Relaxed structures: SiSn

A uniaxial stress strained SiSn along [11-20]. Positive strain is tensile. The atoms and the rest of the lattice relaxed, so that the only stress is the imposed one.

SiSn (P-3m1), relaxed in SG4 (VASP):
{"group": "P-3m1", "cell": {"a": 4.222, "c": 13.824}, "sites": [["Si", "2c", 0, 0, 0.0843], ["Si", "2d", "1/3", "2/3", 0.3353], ["Sn", "2c", 0, 0, 0.398], ["Sn", "2d", "1/3", "2/3", 0.147]]}

SiSn (P-3m1), -2% uniaxial strain along [11-20], relaxed in HSE06 (VASP):
{"group": "C2/m", "cell": {"a": 7.382, "b": 4.154, "c": 13.92, "beta": 90.02}, "sites": [["Si", "4i", 0.0003, 0, 0.084], ["Si", "4i", 0.1699, 0.5, 0.6649], ["Sn", "4i", 0.0006, 0, 0.6016], ["Sn", "4i", 0.169, 0.5, 0.8525]]}

SiSn (P-3m1), -2% uniaxial strain along [11-20], relaxed in PBEsol (VASP):
{"group": "C2/m", "cell": {"a": 7.373, "b": 4.147, "c": 13.903, "beta": 90.03}, "sites": [["Si", "4i", 0.0005, 0, 0.084], ["Si", "4i", 0.1702, 0.5, 0.6649], ["Sn", "4i", 0.0007, 0, 0.6014], ["Sn", "4i", 0.169, 0.5, 0.8524]]}

SiSn (P-3m1), -2% uniaxial strain along [11-20], relaxed in r2SCAN (VASP):
{"group": "C2/m", "cell": {"a": 7.392, "b": 4.159, "c": 13.956, "beta": 90.02}, "sites": [["Si", "4i", 0.0003, 0, 0.0838], ["Si", "4i", 0.17, 0.5, 0.665], ["Sn", "4i", 0.0006, 0, 0.6015], ["Sn", "4i", 0.1691, 0.5, 0.8524]]}

SiSn (P-3m1), -2% uniaxial strain along [11-20], relaxed in SG4 (VASP):
{"group": "C2/m", "cell": {"a": 7.357, "b": 4.137, "c": 13.867, "beta": 90.03}, "sites": [["Si", "4i", 0.0007, 0, 0.0839], ["Si", "4i", 0.1704, 0.5, 0.6651], ["Sn", "4i", 0.0008, 0, 0.6016], ["Sn", "4i", 0.1689, 0.5, 0.8526]]}

SiSn (P-3m1), -1% uniaxial strain along [11-20], relaxed in HSE06 (VASP):
{"group": "C2/m", "cell": {"a": 7.362, "b": 4.196, "c": 13.901, "beta": 90.01}, "sites": [["Si", "4i", 0.0002, 0, 0.0842], ["Si", "4i", 0.1683, 0.5, 0.6647], ["Sn", "4i", 0.0003, 0, 0.6018], ["Sn", "4i", 0.1678, 0.5, 0.8527]]}

SiSn (P-3m1), -1% uniaxial strain along [11-20], relaxed in PBEsol (VASP):
{"group": "C2/m", "cell": {"a": 7.352, "b": 4.19, "c": 13.883, "beta": 90.02}, "sites": [["Si", "4i", 0.0003, 0, 0.0842], ["Si", "4i", 0.1684, 0.5, 0.6647], ["Sn", "4i", 0.0003, 0, 0.6016], ["Sn", "4i", 0.1678, 0.5, 0.8526]]}

SiSn (P-3m1), -1% uniaxial strain along [11-20], relaxed in r2SCAN (VASP):
{"group": "C2/m", "cell": {"a": 7.372, "b": 4.202, "c": 13.937, "beta": 90.01}, "sites": [["Si", "4i", 0.0001, 0, 0.0839], ["Si", "4i", 0.1684, 0.5, 0.6648], ["Sn", "4i", 0.0003, 0, 0.6017], ["Sn", "4i", 0.1679, 0.5, 0.8526]]}

SiSn (P-3m1), -1% uniaxial strain along [11-20], relaxed in SG4 (VASP):
{"group": "C2/m", "cell": {"a": 7.335, "b": 4.179, "c": 13.845, "beta": 90.02}, "sites": [["Si", "4i", 0.0004, 0, 0.0841], ["Si", "4i", 0.1686, 0.5, 0.6649], ["Sn", "4i", 0.0004, 0, 0.6018], ["Sn", "4i", 0.1677, 0.5, 0.8528]]}

SiSn (P-3m1), +1% uniaxial strain along [11-20], relaxed in HSE06 (VASP):
{"group": "C2/m", "cell": {"a": 7.322, "b": 4.281, "c": 13.863, "beta": 90.01}, "sites": [["Si", "4i", 0.0001, 0, 0.0845], ["Si", "4i", 0.165, 0.5, 0.3356], ["Sn", "4i", 0.0004, 0, 0.6022], ["Sn", "4i", 0.1655, 0.5, 0.1469]]}

SiSn (P-3m1), +1% uniaxial strain along [11-20], relaxed in PBEsol (VASP):
{"group": "C2/m", "cell": {"a": 7.307, "b": 4.274, "c": 13.842, "beta": 90.02}, "sites": [["Si", "4i", 0.0006, 0, 0.0845], ["Si", "4i", 0.1647, 0.5, 0.3357], ["Sn", "4i", 0.0005, 0, 0.602], ["Sn", "4i", 0.1658, 0.5, 0.147]]}

SiSn (P-3m1), +1% uniaxial strain along [11-20], relaxed in r2SCAN (VASP):
{"group": "C2/m", "cell": {"a": 7.331, "b": 4.287, "c": 13.901, "beta": 90.01}, "sites": [["Si", "4i", 0.0001, 0, 0.0842], ["Si", "4i", 0.1649, 0.5, 0.3355], ["Sn", "4i", 0.0004, 0, 0.6021], ["Sn", "4i", 0.1655, 0.5, 0.147]]}

SiSn (P-3m1), +1% uniaxial strain along [11-20], relaxed in SG4 (VASP):
{"group": "C2/m", "cell": {"a": 7.289, "b": 4.264, "c": 13.803, "beta": 90.02}, "sites": [["Si", "4i", 0.0008, 0, 0.0844], ["Si", "4i", 0.1645, 0.5, 0.3355], ["Sn", "4i", 0.0007, 0, 0.6022], ["Sn", "4i", 0.166, 0.5, 0.1468]]}

SiSn (P-3m1), +2% uniaxial strain along [11-20], relaxed in HSE06 (VASP):
{"group": "C2/m", "cell": {"a": 7.303, "b": 4.323, "c": 13.845, "beta": 90.01}, "sites": [["Si", "4i", 0, 0, 0.0846], ["Si", "4i", 0.1634, 0.5, 0.3358], ["Sn", "4i", 0.0007, 0, 0.6023], ["Sn", "4i", 0.1641, 0.5, 0.1467]]}

SiSn (P-3m1), +2% uniaxial strain along [11-20], relaxed in PBEsol (VASP):
{"group": "C2/m", "cell": {"a": 7.286, "b": 4.316, "c": 13.815, "beta": 90.05}, "sites": [["Si", "4i", 0.0015, 0, 0.0846], ["Si", "4i", 0.1624, 0.5, 0.3358], ["Sn", "4i", 0.0013, 0, 0.6022], ["Sn", "4i", 0.1651, 0.5, 0.1467]]}

SiSn (P-3m1), +2% uniaxial strain along [11-20], relaxed in r2SCAN (VASP):
{"group": "C2/m", "cell": {"a": 7.31, "b": 4.329, "c": 13.883, "beta": 90.01}, "sites": [["Si", "4i", 0.0003, 0, 0.0843], ["Si", "4i", 0.163, 0.5, 0.3357], ["Sn", "4i", 0.001, 0, 0.6023], ["Sn", "4i", 0.1642, 0.5, 0.1468]]}

SiSn (P-3m1), +2% uniaxial strain along [11-20], relaxed in SG4 (VASP):
{"group": "C2/m", "cell": {"a": 7.267, "b": 4.306, "c": 13.774, "beta": 90.05}, "sites": [["Si", "4i", 0.0018, 0, 0.0846], ["Si", "4i", 0.1621, 0.5, 0.3357], ["Sn", "4i", 0.0014, 0, 0.6024], ["Sn", "4i", 0.1653, 0.5, 0.1465]]}

SiSn (P-3m1), +2% uniaxial strain along [11-20], other dimensions held, relaxed in HSE06 (VASP):
{"group": "C2/m", "cell": {"a": 7.341, "b": 4.323, "c": 13.882, "beta": 90.0}, "sites": [["Si", "4i", 0, 0, 0.9154], ["Si", "4i", 0.1641, 0.5, 0.6642], ["Sn", "4i", 0.0005, 0, 0.3976], ["Sn", "4i", 0.1647, 0.5, 0.8533]]}

SiSn (P-3m1), +2% uniaxial strain along [11-20], other dimensions held, relaxed in PBEsol (VASP):
{"group": "C2/m", "cell": {"a": 7.33, "b": 4.316, "c": 13.863, "beta": 90.0}, "sites": [["Si", "4i", 0.0013, 0, 0.9154], ["Si", "4i", 0.1634, 0.5, 0.6642], ["Sn", "4i", 0.001, 0, 0.3977], ["Sn", "4i", 0.1656, 0.5, 0.8533]]}

SiSn (P-3m1), +2% uniaxial strain along [11-20], other dimensions held, relaxed in r2SCAN (VASP):
{"group": "C2/m", "cell": {"a": 7.351, "b": 4.329, "c": 13.919, "beta": 90.0}, "sites": [["Si", "4i", 0.0002, 0, 0.9157], ["Si", "4i", 0.1638, 0.5, 0.6644], ["Sn", "4i", 0.0008, 0, 0.3977], ["Sn", "4i", 0.1649, 0.5, 0.8533]]}

SiSn (P-3m1), +2% uniaxial strain along [11-20], other dimensions held, relaxed in SG4 (VASP):
{"group": "C2/m", "cell": {"a": 7.312, "b": 4.306, "c": 13.824, "beta": 90.0}, "sites": [["Si", "4i", 0.0014, 0, 0.9155], ["Si", "4i", 0.1634, 0.5, 0.6644], ["Sn", "4i", 0.0009, 0, 0.3975], ["Sn", "4i", 0.1656, 0.5, 0.8535]]}
